Relaxed structures: PbCdSn2Se4

The Sn and Pb atoms of PbCdSn2Se4 were arranged in different patterns on the sites that they share. All patterns used one cell of 16 atoms with 6 of these sites, and the atoms and the lattice relaxed.

PbCdSn2Se4 (Fmmm), relaxed in PBEsol (VASP):
{"group": "Fmmm", "cell": {"a": 8.39, "b": 8.422, "c": 11.714}, "sites": [["Cd", "4a", 0, 0, 0], ["Pb", "4b", 0, 0, 0.5], ["Se", "8e", 0.25, 0.25, 0], ["Se", "8i", 0, 0, 0.2368], ["Sn", "8f", 0.25, 0.25, 0.25]]}
